Relaxed structures: La3SbO3

The amount of Ge in La3SbO3 was varied, by putting it in place of one Sb atom in cells of 42 and 28 atoms. In each cell the atoms and the lattice relaxed.

La3SbO3 (C2/m), relaxed in r2SCAN+D3(BJ)-ATM:
{"group": "C2/m", "cell": {"a": 13.841, "b": 4.118, "c": 12.327, "beta": 118.69}, "sites": [["La", "4i", 0.1189, 0, 0.4445], ["La", "4i", 0.1281, 0, 0.8986], ["La", "4i", 0.153, 0.5, 0.2062], ["O", "4i", 0.0639, 0, 0.2026], ["O", "4i", 0.1598, 0.5, 0.011], ["O", "4i", 0.1893, 0.5, 0.411], ["Sb", "4i", 0.1232, 0.5, 0.6828]]}

La3SbO3 (C2/m), relaxed in HSE06:
{"group": "C2/m", "cell": {"a": 13.868, "b": 4.103, "c": 12.356, "beta": 118.57}, "sites": [["La", "4i", 0.1195, 0, 0.4445], ["La", "4i", 0.1275, 0, 0.8991], ["La", "4i", 0.1553, 0.5, 0.2074], ["O", "4i", 0.0642, 0, 0.2003], ["O", "4i", 0.1621, 0.5, 0.0124], ["O", "4i", 0.1897, 0.5, 0.4108], ["Sb", "4i", 0.1217, 0.5, 0.682]]}

Ge substituting for Sb in La3SbO3 (C2/m), 16.7% Ge, spin-polarized, relaxed in r2SCAN:
42
Lattice="-6.9903 -6.0954 0.0069 -6.9903 6.0954 0.0069 5.9628 0 -10.9233" pbc="T T T"
O 1.135 -4.047 -10.801
O 1.172 0 -10.773
O 1.135 4.047 -10.801
La -3.414 -1.994 -9.765
La 3.576 0 -9.83
La -3.414 1.994 -9.765
O -1.322 -2.043 -8.713
O -8.342 0 -8.704
La -0.11 0 -8.667
O -1.322 2.043 -8.713
La -0.062 -4.1 -8.645
La -0.062 4.1 -8.645
Ge -4.639 0 -7.513
Sb -4.63 -4.059 -7.425
Sb -4.63 4.059 -7.425
O -7.825 -2.038 -6.424
O -0.798 0 -6.437
O -7.825 2.038 -6.424
La -2.013 -2.014 -6.084
La -8.996 0 -6.064
La -2.013 2.014 -6.084
La -6.009 -2.014 -4.872
La -6.009 2.014 -4.872
La 0.973 0 -4.834
O -0.209 -2.034 -4.475
O -7.206 0 -4.474
O -0.209 2.034 -4.475
Sb -3.392 -4.07 -3.472
Sb -3.387 0 -3.5
Sb -3.392 4.07 -3.472
La -7.912 -4.052 -2.243
O -6.677 -2.025 -2.192
La -7.916 0 -2.245
O 0.309 0 -2.184
O -6.677 2.025 -2.192
La -7.912 4.052 -2.243
La -4.595 -2.037 -1.098
La -11.599 0 -1.06
La -4.595 2.037 -1.098
O -9.199 -4.06 -0.134
O -9.162 0 -0.132
O -9.199 4.06 -0.134

Ge substituting for Sb in La3SbO3 (C2/m), 16.7% Ge, spin-polarized, relaxed in PBEsol:
42
Lattice="-6.9158 -6.0392 0.0083 -6.9158 6.0392 0.0083 5.9016 0 -10.7978" pbc="T T T"
O 1.133 -4.01 -10.68
O 1.168 0 -10.652
O 1.133 4.01 -10.68
La 3.529 0 -9.705
La -3.384 -1.979 -9.648
La -3.384 1.979 -9.648
O -1.309 -2.026 -8.59
O -8.255 0 -8.576
La -0.109 0 -8.566
O -1.309 2.026 -8.59
La -0.061 -4.06 -8.545
La -0.061 4.06 -8.545
Ge -4.593 0 -7.418
Sb -4.583 -4.019 -7.32
Sb -4.583 4.019 -7.32
O -0.786 0 -6.359
O -7.738 -2.021 -6.345
O -7.738 2.021 -6.345
La -1.992 -1.997 -6.018
La -8.899 0 -6.001
La -1.992 1.997 -6.018
La -5.944 -1.998 -4.801
La 0.966 0 -4.77
La -5.944 1.998 -4.801
O -0.209 -2.015 -4.423
O -7.131 0 -4.422
O -0.209 2.015 -4.423
Sb -3.341 0 -3.464
Sb -3.351 -4.031 -3.449
Sb -3.351 4.031 -3.449
La -7.827 -4.016 -2.213
O -6.6 -2.006 -2.196
La -7.832 0 -2.219
O 0.312 0 -2.186
O -6.6 2.006 -2.196
La -7.827 4.016 -2.213
La -4.538 -2.017 -1.092
La -11.466 0 -1.053
La -4.538 2.017 -1.092
O -9.108 -4.023 -0.125
O -9.074 0 -0.126
O -9.108 4.023 -0.125

Ge substituting for Sb in La3SbO3 (C2/m), 16.7% Ge, spin-polarized, relaxed in r2SCAN+D3(BJ)-ATM:
42
Lattice="-6.9661 -6.0849 0.0086 -6.9661 6.0849 0.0086 5.9449 0 -10.8838" pbc="T T T"
O 1.126 -4.041 -10.766
O 1.126 4.041 -10.766
O 1.163 0 -10.737
La 3.562 0 -9.789
La -3.404 -1.991 -9.725
La -3.404 1.991 -9.725
O -1.317 -2.04 -8.678
O -8.316 0 -8.663
O -1.317 2.04 -8.678
La -0.064 -4.093 -8.616
La -0.113 0 -8.637
La -0.064 4.093 -8.616
Ge -4.626 0 -7.486
Sb -4.616 -4.049 -7.393
Sb -4.616 4.049 -7.393
O -7.799 -2.035 -6.397
O -0.796 0 -6.411
O -7.799 2.035 -6.397
La -2.01 -2.011 -6.058
La -2.01 2.011 -6.058
La -8.968 0 -6.039
La -5.981 -2.011 -4.853
La -5.981 2.011 -4.853
La 0.976 0 -4.817
O -0.205 -2.03 -4.458
O -7.177 0 -4.457
O -0.205 2.03 -4.458
Sb -3.376 -4.06 -3.461
Sb -3.368 0 -3.481
Sb -3.376 4.06 -3.461
La -7.878 -4.045 -2.228
O -6.649 -2.021 -2.189
La -7.884 0 -2.233
O 0.313 0 -2.181
O -6.649 2.021 -2.189
La -7.878 4.045 -2.228
La -4.576 -2.033 -1.096
La -11.554 0 -1.058
La -4.576 2.033 -1.096
O -9.16 -4.053 -0.125
O -9.124 0 -0.126
O -9.16 4.053 -0.125

Ge substituting for Sb in La3SbO3 (C2/m), 25% Ge, spin-polarized, relaxed in r2SCAN:
28
Lattice="7.008 -2.0185 -0.0059 -0.0003 -8.075 -0.0002 -1.0317 2.0185 -10.9445" pbc="T T T"
O 1.149 -4.028 -10.817
O 1.149 -0.011 -10.818
La 3.602 -4.071 -9.801
La 3.573 0.034 -9.811
O 5.663 -8.077 -8.748
La -0.059 -4.069 -8.67
O 5.69 -4.036 -8.74
La -0.07 0.029 -8.669
Ge 2.358 -6.059 -7.525
Sb 2.371 -2.019 -7.438
O 6.196 -6.056 -6.455
O 6.169 -2.019 -6.459
La 4.98 -8.056 -6.107
La 4.994 -4.056 -6.11
La 0.987 -4.054 -4.88
La 0.969 0.017 -4.892
O -0.225 -6.054 -4.485
O -0.212 -2.02 -4.486
Sb 3.603 -6.061 -3.508
Sb 3.606 -2.013 -3.498
La 6.079 -8.072 -2.263
La 6.083 -4.04 -2.26
O 0.314 -4.039 -2.199
O 0.309 0.002 -2.183
La 2.386 -8.072 -1.087
La 2.406 -4.04 -1.096
O 4.809 -8.073 -0.161
O 4.788 -4.039 -0.143

Ge substituting for Sb in La3SbO3 (C2/m), 25% Ge, spin-polarized, relaxed in PBEsol:
28
Lattice="6.9328 -2.0014 -0.0083 0.0001 -8.005 -0.0001 -1.0168 2.0011 -10.8067" pbc="T T T"
O 1.149 -3.992 -10.685
O 1.148 -0.011 -10.687
La 3.556 -4.033 -9.673
La 3.529 0.031 -9.682
O 5.602 -8.009 -8.616
La -0.059 -4.031 -8.563
O 5.629 -4 -8.611
La -0.066 0.027 -8.561
Ge 2.334 -6.005 -7.414
Sb 2.343 -2.003 -7.33
O 6.134 -6.002 -6.374
O 6.107 -2.003 -6.377
La 4.93 -7.987 -6.04
La 4.941 -4.02 -6.04
La 0.978 -4.017 -4.808
La 0.963 0.015 -4.819
O -0.225 -6.002 -4.43
O -0.211 -2.002 -4.429
Sb 3.57 -6.01 -3.481
Sb 3.573 -1.995 -3.472
La 6.013 -8.002 -2.236
O 0.318 -4.004 -2.201
La 6.018 -4.005 -2.232
O 0.312 0.002 -2.184
La 2.37 -8.002 -1.081
La 2.39 -4.005 -1.093
O 4.749 -8.004 -0.154
O 4.73 -4.003 -0.139

Ge substituting for Sb in La3SbO3 (C2/m), 25% Ge, spin-polarized, relaxed in r2SCAN+D3(BJ)-ATM:
28
Lattice="6.9843 -2.0144 -0.0075 -0.0003 -8.0584 0.0002 -1.0254 2.0149 -10.9022" pbc="T T T"
O 1.143 -4.019 -10.779
O 1.142 -0.01 -10.781
La 3.589 -4.062 -9.759
La 3.561 0.034 -9.771
O 5.642 -8.06 -8.711
O 5.672 -4.028 -8.705
La -0.059 -4.06 -8.638
La -0.07 0.029 -8.637
Ge 2.35 -6.044 -7.493
Sb 2.362 -2.013 -7.408
O 6.174 -6.042 -6.431
O 6.146 -2.015 -6.434
La 4.959 -8.038 -6.085
La 4.973 -4.047 -6.086
La 0.99 -4.046 -4.863
La 0.972 0.017 -4.873
O -0.222 -6.042 -4.469
O -0.208 -2.016 -4.468
Sb 3.594 -6.049 -3.498
Sb 3.597 -2.01 -3.488
La 6.062 -8.055 -2.253
O 0.318 -4.031 -2.196
La 6.066 -4.032 -2.249
O 0.311 0.002 -2.179
La 2.381 -8.055 -1.086
La 2.401 -4.032 -1.096
O 4.797 -8.056 -0.158
O 4.777 -4.031 -0.139
